Relaxed structures: AuAlSe2

In AuAlSe2, a fraction x of the Al atoms was replaced by Ga. Every composition used one cell of 12 atoms with 3 of these sites, and the atoms and the lattice relaxed.

AuAlSe2 (C2/m), relaxed in PBEsol (our DFT code):
{"group": "C2/m", "cell": {"a": 6.466, "b": 3.73, "c": 7.783, "beta": 106.0}, "sites": [["Al", "2d", 0, 0.5, 0.5], ["Au", "2a", 0, 0, 0], ["Se", "4i", 0.1073, 0, 0.3206]]}

AuAlSe2 (C2/m), relaxed in rMS-RPBEl (VASP):
{"group": "C2/m", "cell": {"a": 6.585, "b": 3.799, "c": 7.801, "beta": 106.27}, "sites": [["Al", "2d", 0, 0.5, 0.5], ["Au", "2a", 0, 0, 0], ["Se", "4i", 0.1075, 0, 0.3214]]}

Au3Al2GaSe6 (C2/m), relaxed in r2SCAN (GPAW):
{"group": "C2/m", "cell": {"a": 6.537, "b": 11.314, "c": 7.849, "beta": 106.01}, "sites": [["Al", "4h", 0, 0.3331, 0.5], ["Au", "2b", 0, 0.5, 0], ["Au", "4g", 0, 0.1707, 0], ["Ga", "2c", 0, 0, 0.5], ["Se", "4i", 0.1041, 0.5, 0.3212], ["Se", "8j", 0.1091, 0.1686, 0.3209]]}

Au3Al2GaSe6 (C2/m), relaxed in rMS-RPBEl (VASP):
{"group": "C2/m", "cell": {"a": 6.6, "b": 11.508, "c": 7.834, "beta": 106.81}, "sites": [["Al", "4h", 0, 0.3329, 0.5], ["Au", "2b", 0, 0.5, 0], ["Au", "4g", 0, 0.1722, 0], ["Ga", "2c", 0, 0, 0.5], ["Se", "4i", 0.1013, 0.5, 0.321], ["Se", "8j", 0.1072, 0.169, 0.3206]]}

Au3AlGa2Se6 (C2/m), relaxed in r2SCAN (GPAW):
{"group": "C2/m", "cell": {"a": 6.567, "b": 11.361, "c": 7.858, "beta": 106.0}, "sites": [["Al", "2d", 0, 0.5, 0.5], ["Au", "2a", 0, 0, 0], ["Au", "4g", 0, 0.3377, 0], ["Ga", "4h", 0, 0.1663, 0.5], ["Se", "4i", 0.1108, 0, 0.3201], ["Se", "8j", 0.1058, 0.3352, 0.3205]]}

Au3AlGa2Se6 (C2/m), relaxed in rMS-RPBEl (VASP):
{"group": "C2/m", "cell": {"a": 6.602, "b": 11.644, "c": 7.882, "beta": 107.84}, "sites": [["Al", "2d", 0, 0.5, 0.5], ["Au", "2a", 0, 0, 0], ["Au", "4g", 0, 0.3399, 0], ["Ga", "4h", 0, 0.1664, 0.5], ["Se", "4i", 0.1051, 0, 0.3198], ["Se", "8j", 0.0995, 0.3359, 0.3201]]}

AuGaSe2 (C2/m), relaxed in PBEsol (our DFT code):
{"group": "C2/m", "cell": {"a": 6.565, "b": 3.791, "c": 7.814, "beta": 106.19}, "sites": [["Au", "2a", 0, 0, 0], ["Ga", "2d", 0, 0.5, 0.5], ["Se", "4i", 0.1067, 0, 0.3189]]}
